Relaxed structures: Rh

Films of Rh with (001) faces were cut to different thicknesses. Each has the bulk's composition, and bare surfaces. The in-plane lattice was held at the bulk's, and all atoms relaxed.

The (001) surface of Rh (Fm-3m), 5.7 Å film, relaxed in r2SCAN (VASP):
3
Lattice="2.6904 0 0 0 2.6904 0 0 0 16.7789" pbc="T T F"
Rh 1.345 1.345 6.561
Rh 0 0 8.389
Rh 1.345 1.345 10.218

The (001) surface of Rh (Fm-3m), 5.7 Å film, relaxed in PBEsol (GPAW):
3
Lattice="2.6805 0 0 0 2.6805 0 0 0 16.7789" pbc="T T F"
Rh 1.34 1.34 6.568
Rh 0 0 8.389
Rh 1.34 1.34 10.211

The (001) surface of Rh (Fm-3m), 9.4 Å film, relaxed in r2SCAN (VASP):
5
Lattice="2.6904 0 0 0 2.6904 0 0 0 20.5578" pbc="T T F"
Rh 1.345 1.345 6.55
Rh 0 0 8.362
Rh 1.345 1.345 10.279
Rh 0 0 12.195
Rh 1.345 1.345 14.008

The (001) surface of Rh (Fm-3m), 9.4 Å film, relaxed in PBEsol (GPAW):
5
Lattice="2.6805 0 0 0 2.6805 0 0 0 20.5578" pbc="T T F"
Rh 1.34 1.34 6.559
Rh 0 0 8.369
Rh 1.34 1.34 10.279
Rh 0 0 12.189
Rh 1.34 1.34 13.999

The (001) surface of Rh (Fm-3m), 13.2 Å film, relaxed in r2SCAN (VASP):
7
Lattice="2.6904 0 0 0 2.6904 0 0 0 24.3367" pbc="T T F"
Rh 1.345 1.345 6.538
Rh 0 0 8.361
Rh 1.345 1.345 10.262
Rh 0 0 12.168
Rh 1.345 1.345 14.075
Rh 0 0 15.976
Rh 1.345 1.345 17.799

The (001) surface of Rh (Fm-3m), 13.2 Å film, relaxed in PBEsol (GPAW):
7
Lattice="2.6805 0 0 0 2.6805 0 0 0 24.3367" pbc="T T F"
Rh 1.34 1.34 6.551
Rh 0 0 8.369
Rh 1.34 1.34 10.267
Rh 0 0 12.168
Rh 1.34 1.34 14.07
Rh 0 0 15.968
Rh 1.34 1.34 17.786

The (001) surface of Rh (Fm-3m), 17.0 Å film, relaxed in r2SCAN (VASP):
9
Lattice="2.6904 0 0 0 2.6904 0 0 0 28.1156" pbc="T T F"
Rh 1.345 1.345 6.532
Rh 0 0 8.349
Rh 1.345 1.345 10.253
Rh 0 0 12.164
Rh 1.345 1.345 14.058
Rh 0 0 15.951
Rh 1.345 1.345 17.862
Rh 0 0 19.767
Rh 1.345 1.345 21.583

The (001) surface of Rh (Fm-3m), 17.0 Å film, relaxed in PBEsol (GPAW):
9
Lattice="2.6805 0 0 0 2.6805 0 0 0 28.1156" pbc="T T F"
Rh 1.34 1.34 6.546
Rh 0 0 8.36
Rh 1.34 1.34 10.262
Rh 0 0 12.168
Rh 1.34 1.34 14.058
Rh 0 0 15.948
Rh 1.34 1.34 17.854
Rh 0 0 19.756
Rh 1.34 1.34 21.57
